Relaxed structures: GaP

One point defect at a time was put into GaP: Ga-on-P antisite; Ga vacancy; P-on-Ga antisite. The perfect cell has 32 atoms. Its lattice was held, and the atoms relaxed.

A neutral Ga-on-P antisite in GaP (F-43m), 32-atom cell, spin-polarized, relaxed in PBEsol (VASP):
{"group": "I-43m", "cell": {"a": 10.87}, "sites": [["Ga", "2a", 0, 0, 0], ["Ga", "8c", 0.1284, 0.1284, 0.8716], ["Ga", "24g", 0.124, 0.124, 0.3745], ["P", "6b", 0, 0, 0.5], ["P", "24g", 0.0003, 0.2514, 0.7486]]}

A neutral P-on-Ga antisite in GaP (F-43m), 32-atom cell, relaxed in PBEsol (VASP):
{"group": "I-43m", "cell": {"a": 10.87}, "sites": [["Ga", "6b", 0, 0, 0.5], ["Ga", "24g", 0.001, 0.2505, 0.7495], ["P", "2a", 0, 0, 0], ["P", "8c", 0.1274, 0.1274, 0.1274], ["P", "24g", 0.1247, 0.375, 0.375]]}
